Relaxed structures: LaYNiCu

Films of LaYNiCu with (110) faces were cut to different thicknesses. Each has the bulk's composition, and bare surfaces. The in-plane lattice was held at the bulk's, and all atoms relaxed.

LaYNiCu (F-43m), relaxed in PBEsol:
{"group": "F-43m", "cell": {"a": 6.924}, "sites": [["Cu", "4d", 0.25, 0.25, 0.75], ["La", "4a", 0, 0, 0], ["Ni", "4c", 0.25, 0.25, 0.25], ["Y", "4b", 0, 0, 0.5]]}

The (110) surface of LaYNiCu (F-43m), 4.9 Å film, relaxed in r2SCAN:
8
Lattice="7.015 0 0 0 4.9604 0 0 0 15.4482" pbc="T T F"
La 3.492 2.48 6.247
Y 6.987 2.48 6.544
Cu 1.537 0 6.886
Ni 5.521 0 7.185
Ni 2.014 2.48 8.263
Cu 5.045 2.48 8.562
Y 3.48 0 8.904
La 7 0 9.201

The (110) surface of LaYNiCu (F-43m), 4.9 Å film, relaxed in PBEsol:
8
Lattice="6.9245 0 0 0 4.8963 0 0 0 15.4482" pbc="T T F"
La 3.456 2.448 6.251
Y 6.897 2.448 6.551
Cu 1.524 0 6.89
Ni 5.435 0 7.162
Ni 1.972 2.448 8.286
Cu 4.986 2.448 8.558
Y 3.435 0 8.897
La 6.918 0 9.197

The (110) surface of LaYNiCu (F-43m), 7.3 Å film, relaxed in r2SCAN:
12
Lattice="7.015 0 0 0 4.9604 0 0 0 17.8965" pbc="T T F"
La 3.554 2.48 6.354
Cu 1.666 0 6.648
Y 0.005 2.48 6.582
Ni 5.383 0 6.86
Y 3.462 0 8.948
La 6.95 0 8.948
Ni 1.956 2.48 8.948
Cu 4.997 2.48 8.948
Ni 5.383 0 11.037
Cu 1.666 0 11.249
Y 0.005 2.48 11.314
La 3.554 2.48 11.543

The (110) surface of LaYNiCu (F-43m), 7.3 Å film, relaxed in PBEsol:
12
Lattice="6.9245 0 0 0 4.8963 0 0 0 17.8965" pbc="T T F"
La 3.502 2.448 6.382
Y 0.002 2.448 6.599
Cu 1.658 0 6.663
Ni 5.29 0 6.879
Y 3.42 0 8.948
La 6.882 0 8.948
Ni 1.929 2.448 8.948
Cu 4.95 2.448 8.948
Ni 5.29 0 11.018
Cu 1.658 0 11.233
Y 0.002 2.448 11.297
La 3.502 2.448 11.515

The (110) surface of LaYNiCu (F-43m), 9.8 Å film, relaxed in r2SCAN:
16
Lattice="7.015 0 0 0 4.9604 0 0 0 20.3447" pbc="T T F"
La 3.529 2.48 6.119
Y 0.002 2.48 6.495
Cu 1.574 0 6.686
Ni 5.468 0 6.948
Ni 2.028 2.48 8.333
Cu 5.028 2.48 8.543
Y 3.455 0 8.787
La 6.977 0 9.069
La 3.469 2.48 11.276
Y 6.963 2.48 11.557
Cu 1.521 0 11.802
Ni 5.535 0 12.011
Ni 1.961 2.48 13.397
Cu 5.081 2.48 13.659
Y 3.509 0 13.85
La 0.021 0 14.226

The (110) surface of LaYNiCu (F-43m), 9.8 Å film, relaxed in PBEsol:
16
Lattice="6.9245 0 0 0 4.8963 0 0 0 20.3447" pbc="T T F"
La 3.487 2.448 6.169
Y 0.004 2.448 6.527
Cu 1.574 0 6.734
Ni 5.372 0 6.978
Ni 1.974 2.448 8.391
Cu 4.981 2.448 8.572
Y 3.412 0 8.839
La 6.894 0 9.091
La 3.432 2.448 11.254
Y 6.874 2.448 11.506
Cu 1.519 0 11.773
Ni 5.436 0 11.954
Ni 1.91 2.448 13.367
Cu 5.036 2.448 13.61
Y 3.466 0 13.817
La 0.025 0 14.176
